Crystal record: BaSrCuAsO (Pm)

BaSrCuAsO was built from Ba2CuAsO (P21/m) by replacing 50% of the Ba by Sr in an ordered pattern.

How was it computed?
We optimised the atoms and lattice with plane-wave HSE06 in our DFT code, keeping the symmetry. For comparison we relaxed it with r2SCAN (our DFT code) and the machine-learned potential MACE-MPA-0.

Computing times, on virtual CPUs of a shared AMD EPYC server
Method | k-points | One run
HSE06 (our DFT code) | 3×4×2 | 1.8 min on 1 CPU
r2SCAN (our DFT code) | 4×7×3 | 1.7 min on 1 CPU
r2SCAN+rVV10 (our DFT code) | 4×7×3 | 59 s on 1 CPU
DD-r2SCANH (VASP) | 3×4×2 | not given
MACE-MPA-0 | n/a | under 1 s on 1 CPU
One run is the wall time to compute the 10-atom cell from scratch, at fixed geometry with those k-points, plus any analysis of its bands, orbitals and charges, which differs between methods. One run of DD-r2SCANH (VASP) leaves out the run for its permittivity. Semilocal runs correct the energies, forces and stresses of HSE06 (our DFT code) for a coarse k-mesh, and a single run's time leaves them out.

The HSE06 k-mesh is coarse, which can put its gap about 0.05 eV off.

What does the calculation predict?
Property | Method and value
Band gap (eV) | HSE06 gives 1.27, r2SCAN gives 0.73
Formation energy (eV/atom) | HSE06 gives −1.514, r2SCAN gives −1.604, MACE-MPA-0 gives −1.462
Volume per atom (Å³) | HSE06 gives 22.98, r2SCAN gives 22.88, MACE-MPA-0 gives 23.13
Bulk modulus (GPa) | HSE06 gives 56, r2SCAN gives 58, MACE-MPA-0 gives 52

In HSE06 the gap is indirect.

What is known of its stability?
At 0 K, PBEsol in our DFT code finds no imaginary vibration at the zone centre. Its HSE06 energy of mixing from Ba2CuAsO and Sr2CuAsO in the P21/m structure is +11 meV/atom.

Where are the atoms?
data_BaSrCuAsO
_symmetry_space_group_name_H-M 'Pm'
_symmetry_Int_Tables_number 6
_cell_length_a 6.834
_cell_length_b 4.129
_cell_length_c 8.562
_cell_angle_alpha 90
_cell_angle_beta 108.01
_cell_angle_gamma 90
loop_
_atom_site_label
_atom_site_fract_x
_atom_site_fract_y
_atom_site_fract_z
O1 0.8427 0.5 0.8249
O2 0.1651 0 0.1513
Cu1 0.5279 0.5 0.7507
Cu2 0.4739 0 0.2498
As1 0.6668 0.5 0.3086
As2 0.3316 0 0.711
Ba1 0.2011 0.5 0.3869
Sr1 0.7998 0 0.6199
Sr2 0.2139 0.5 0.9659
Ba2 0.7772 0 0.0311